Relaxed structures: Ba8ZnGa2

Films of Ba8ZnGa2 were cut with (010) or (110) faces. Each has the bulk's composition, and bare surfaces. Indices refer to the conventional cell of the ordered crystal (C2/m). The in-plane lattice was held at the bulk's, and all atoms relaxed.

Ba8ZnGa2 (C2/m), relaxed in r2SCAN:
{"group": "C2/m", "cell": {"a": 21.043, "b": 5.842, "c": 8.099, "beta": 106.56}, "sites": [["Ba", "4i", 0.0362, 0.5, 0.7957], ["Ba", "4i", 0.0987, 0, 0.438], ["Ba", "4i", 0.1661, 0, 0.9615], ["Ba", "4i", 0.2057, 0.5, 0.3128], ["Ga", "4i", 0.1891, 0.5, 0.711], ["Zn", "2a", 0, 0, 0]]}

Ba8ZnGa2 (C2/m), relaxed in r2SCAN+D4:
{"group": "C2/m", "cell": {"a": 20.935, "b": 5.821, "c": 8.06, "beta": 106.67}, "sites": [["Ba", "4i", 0.0355, 0.5, 0.7951], ["Ba", "4i", 0.0989, 0, 0.4383], ["Ba", "4i", 0.1658, 0, 0.9611], ["Ba", "4i", 0.2054, 0.5, 0.3113], ["Ga", "4i", 0.1888, 0.5, 0.7106], ["Zn", "2a", 0, 0, 0]]}

The (010) surface of Ba8ZnGa2 (C2/m), 8.6 Å film, relaxed in r2SCAN:
33
Lattice="20.2501 -0.0031 0 -0.8209 8.0644 0 0 0 18.7194" pbc="T T F"
Ba 16.274 1.514 5.625
Ba 3.158 6.545 5.624
Ba 12.047 1.583 6.309
Ba 7.393 6.485 6.302
Ba 6.531 2.147 6.368
Ba 12.898 5.916 6.371
Ba 0.877 1.967 6.483
Ba 18.547 6.09 6.483
Zn 9.715 4.031 6.767
Ga 3.626 3.672 6.971
Ga 15.799 4.384 6.974
Zn 0 0 9.36
Ga 6.804 0.04 9.357
Ba 3.615 1.105 9.359
Ba 9.379 2.006 9.359
Ba 17.817 2.868 9.361
Ba 13.763 3.268 9.365
Ba 5.667 4.793 9.355
Ba 1.612 5.193 9.358
Ba 10.05 6.055 9.36
Ba 15.814 6.956 9.361
Ga 12.625 8.022 9.362
Ga 3.63 3.677 11.745
Ga 15.803 4.389 11.748
Zn 9.714 4.03 11.952
Ba 0.882 1.971 12.237
Ba 18.552 6.094 12.237
Ba 6.531 2.145 12.349
Ba 12.036 1.576 12.417
Ba 12.898 5.914 12.352
Ba 7.382 6.478 12.411
Ba 16.271 1.516 13.096
Ba 3.155 6.547 13.094

The (010) surface of Ba8ZnGa2 (C2/m), 8.6 Å film, relaxed in PBEsol:
33
Lattice="19.6733 0.0046 0 -0.7945 7.8213 0 0 0 18.7194" pbc="T T F"
Ba 15.752 1.166 5.946
Ba 3.143 6.661 5.951
Ba 6.351 2.304 6.145
Ba 12.53 5.533 6.163
Ba 0.702 1.94 6.542
Ba 18.167 5.871 6.54
Ba 11.731 1.405 6.6
Ba 7.179 6.443 6.582
Zn 9.441 3.913 6.765
Ga 3.457 3.608 6.903
Ga 15.411 4.206 6.917
Ga 6.387 0.007 9.346
Ba 5.462 4.483 9.344
Zn 0 0 9.36
Ba 3.368 1.189 9.358
Ba 8.957 1.99 9.358
Ba 17.361 2.77 9.365
Ba 13.417 3.343 9.375
Ba 1.518 5.056 9.354
Ba 9.922 5.836 9.361
Ba 15.511 6.637 9.361
Ga 12.491 7.819 9.373
Ga 3.468 3.62 11.802
Ga 15.422 4.218 11.817
Zn 9.438 3.913 11.955
Ba 11.7 1.383 12.138
Ba 7.147 6.421 12.12
Ba 0.712 1.955 12.179
Ba 18.177 5.886 12.177
Ba 6.349 2.293 12.556
Ba 12.528 5.522 12.575
Ba 15.735 1.165 12.768
Ba 3.127 6.66 12.773

The (110) surface of Ba8ZnGa2 (C2/m), 11.0 Å film, relaxed in r2SCAN:
22
Lattice="8.1061 -0.0005 0 -3.0254 10.4883 0 0 0 23.5904" pbc="T T F"
Ba -0.937 10.411 6.413
Ba 3.467 7.503 6.835
Ba -1.327 4.809 7.731
Ga 0.408 7.712 7.727
Ba 2.681 3.859 8.564
Zn 0.178 1.525 9.044
Ba 2.025 10.451 9.447
Ba -1.922 8.77 9.869
Ga 4.571 5.929 10.623
Ba 1.224 6.574 10.748
Ba 6.301 3.226 11.596
Ba 1.805 1.708 11.995
Ba 3.856 8.848 12.842
Ga 0.509 9.493 12.967
Ba -1.104 6.653 13.722
Ba 3.056 4.971 14.143
Zn -0.178 3.409 14.547
Ba 5.425 1.075 15.026
Ba 1.326 0.126 15.859
Ga 4.672 7.711 15.863
Ba 1.614 7.919 16.756
Ba 6.017 5.011 17.177

The (110) surface of Ba8ZnGa2 (C2/m), 11.0 Å film, relaxed in r2SCAN+D4:
22
Lattice="8.0624 0.0042 0 -3.003 10.4415 0 0 0 23.5904" pbc="T T F"
Ba -0.911 10.371 6.418
Ba 3.492 7.47 6.874
Ba -1.308 4.766 7.737
Ga 0.422 7.668 7.738
Ba 2.67 3.844 8.567
Zn 0.179 1.522 9.046
Ba 2.03 10.411 9.447
Ba -1.886 8.747 9.887
Ga 4.559 5.918 10.623
Ba 1.222 6.539 10.762
Ba 6.265 3.208 11.596
Ba 1.8 1.709 11.994
Ba 3.84 8.82 12.829
Ga 0.503 9.441 12.967
Ba -1.115 6.608 13.703
Ba 3.031 4.948 14.143
Zn -0.177 3.391 14.544
Ba 5.395 1.073 15.023
Ba 1.311 0.147 15.854
Ga 4.64 7.691 15.853
Ba 1.57 7.889 16.716
Ba 5.973 4.988 17.172
